Monoclinic Sc3In2GaN6 from first principles

Sc3In2GaN6 was built from ScInN2 (P2/m; itself made from ScN by substitution) by replacing 33.3% of the In by Ga in an ordered pattern.

Method
We optimised the atoms and lattice with plane-wave PBEsol in ABINIT, keeping the symmetry. We then ran the hybrid PBE0 (VASP) and r2SCAN (VASP) on the result. For comparison we relaxed it with the machine-learned potential PET-MAD-S 1.6.

Computing times, on virtual CPUs of a shared server
Method | k-points | One run
PBEsol (ABINIT) | 4×7×3 | 5.5 min on 16 CPUs
r2SCAN (VASP) | 4×7×3 | not given
PBE0 (VASP) | 3×4×2 | not given
PET-MAD-S 1.6 | n/a | under 1 s on 1 CPU
One run is the wall time to compute the 12-atom cell from scratch, at fixed geometry with those k-points, plus any analysis of its bands, orbitals and charges, which differs between methods.

Properties
Band gap (eV): PBEsol gives 1.32, PBE0 gives 3.27, r2SCAN gives 1.76
Formation energy (eV/atom): PBEsol gives −0.970, PET-MAD-S 1.6 gives −1.080
Volume per atom (Å³): PBEsol gives 11.39, PET-MAD-S 1.6 gives 11.42
Bulk modulus (GPa): PET-MAD-S 1.6 gives 204
Harmonic-mean electron mass (m_e): r2SCAN gives 0.531

In PBEsol the gap is nearly direct; the valence edge is mainly N p; the conduction edge is mainly Sc d.

Stability
At 0 K, PET-MAD-S 1.6 finds no imaginary vibration in a supercell of 48 atoms. Its PBEsol energy of mixing from ScInN2 and ScGaN2 in the P2/m structure is +26 meV/atom.

Structure
The crystal is monoclinic (P2/m). Its primitive cell in POSCAR format:
Sc3In2GaN6
1.0
-5.464 0 -0.0471
0 -3.1961 0
0.0666 0 7.8264
N Sc Ga In
6 3 1 2
Direct
0.3357 0 0.8427
0.8317 0.5 0.8408
0 0 0.5
0.1683 0.5 0.1592
0.5 0.5 0.5
0.6643 0 0.1573
0.5 0.5 0
0.6721 0 0.6682
0.3279 0 0.3318
0 0 0
0.8308 0.5 0.3276
0.1692 0.5 0.6724

Sc has 6 N at 2.20 to 2.31 Å; In has 6 N at 2.26 to 2.28 Å; Ga has 6 N at 2.22 to 2.23 Å.